Trigonal Tl2PbCl6 from first principles

Tl2PbCl6 was modelled from Cs2PbCl6 (P-3m1) by replacing Cs by Tl.

Method
The geometry is from HSE06 (our DFT code, 420 eV cutoff) under symmetry constraints. Single-point runs followed with all-electron PBEsol+SOC (FLEUR). Values from r2SCAN (our DFT code) and the hybrid HISS+SOC (our DFT code) follow a separate relaxation.

Computing times, on virtual CPUs of a shared AMD EPYC server
Method | k-points | One run
HSE06 (our DFT code) | 4×4×4 | 63 s on 2 CPUs
r2SCAN (our DFT code) | 4×4×4 | 29 s on 1 CPU
PBEsol+SOC (FLEUR) | 4×4×4 | not given
r2SCAN+rVV10 (VASP) | 4×4×4 | not given
mBEEF (VASP) | 4×4×4 | not given
HISS+SOC (our DFT code) | 3×3×3 | 2.1 min on 4 CPUs
One run is the wall time to compute the 9-atom cell from scratch, at fixed geometry with those k-points, plus any analysis of its bands, orbitals and charges, which differs between methods. Semilocal runs correct the energies, forces and stresses of HISS+SOC (our DFT code) for a coarse k-mesh, and a single run's time leaves them out.

A machine-learned potential finds that this structure, once disturbed, distorts and gains at least 14 meV per atom. HISS is a doubly range-separated hybrid on PBE, with exact exchange only at middle range.

Structure
Trigonal, P-3m1 (No. 164), with a = 7.279 Å, c = 6.450 Å
Cl 6i (0.3319, 0.1660, 0.220)
Tl 2d (1/3, 2/3, 0.168)
Pb 1a (0, 0, 0)

Pb has 6 Cl at 2.53 Å.

Stability
At 0 K, HSE06 finds it unstable, with imaginary vibration at the zone centre (down to 30i cm⁻¹).

Properties
Property | HSE06 | r2SCAN | HISS+SOC | PBEsol+SOC
Band gap (eV) | 2.66 | 1.54 | 3.18 | 1.55
Formation energy (eV/atom) | −0.903 | −1.043 | n/a | n/a
Volume per atom (Å³) | 32.88 | 29.21 | 31.65 | n/a
Harmonic-mean electron mass (m_e) | n/a | 0.651 | 0.737 | n/a
Highest TO phonon at Γ (cm⁻¹) | 280 | 273 | 298 | n/a

Local-orbital PBEsol in the program SIESTA disagrees on the band gap, giving 0.69 eV.